Relaxed structures: La3CoBi

In La3CoBi, one Bi atom in 7 was replaced by Si or In. All runs used one cell of 35 atoms, in which the atoms and the lattice relaxed.

Si substituting for Bi in La3CoBi (R-3m), 1 in 7, relaxed in r2SCAN:
{"group": "R-3", "cell": {"a": 19.829, "c": 9.19}, "sites": [["Bi", "18f", 0.0462, 0.8078, 0.6629], ["Co", "3b", 0, 0, 0.5], ["Co", "18f", 0.0463, 0.8112, 0.1652], ["La", "9e", 0, 0.5, 0], ["La", "18f", 0.0171, 0.9018, 0.331], ["La", "18f", 0.0226, 0.4072, 0.346], ["La", "18f", 0.0664, 0.2031, 0.012], ["Si", "3a", 0, 0, 0]]}

Si substituting for Bi in La3CoBi (R-3m), 1 in 7, relaxed in PBEsol:
{"group": "R-3", "cell": {"a": 19.539, "c": 9.038}, "sites": [["Bi", "18f", 0.0468, 0.8089, 0.6652], ["Co", "3b", 0, 0, 0.5], ["Co", "18f", 0.0471, 0.8085, 0.1652], ["La", "9e", 0, 0.5, 0], ["La", "18f", 0.0202, 0.904, 0.3295], ["La", "18f", 0.0227, 0.4063, 0.3397], ["La", "18f", 0.0674, 0.2061, 0.0058], ["Si", "3a", 0, 0, 0]]}

In substituting for Bi in La3CoBi (R-3m), 1 in 7, relaxed in r2SCAN:
{"group": "R-3", "cell": {"a": 19.887, "c": 9.2}, "sites": [["Bi", "18f", 0.0475, 0.8099, 0.6688], ["Co", "3b", 0, 0, 0.5], ["Co", "18f", 0.049, 0.8046, 0.169], ["In", "3a", 0, 0, 0], ["La", "9e", 0, 0.5, 0], ["La", "18f", 0.024, 0.405, 0.3297], ["La", "18f", 0.0241, 0.9062, 0.3297], ["La", "18f", 0.0704, 0.2118, 0.9983]]}

In substituting for Bi in La3CoBi (R-3m), 1 in 7, relaxed in PBEsol:
{"group": "R-3", "cell": {"a": 19.603, "c": 9.067}, "sites": [["Bi", "18f", 0.0471, 0.8095, 0.668], ["Co", "3b", 0, 0, 0.5], ["Co", "18f", 0.0484, 0.8065, 0.1686], ["In", "3a", 0, 0, 0], ["La", "9e", 0, 0.5, 0], ["La", "18f", 0.0238, 0.9056, 0.331], ["La", "18f", 0.024, 0.4057, 0.3334], ["La", "18f", 0.0701, 0.2115, 0.0003]]}
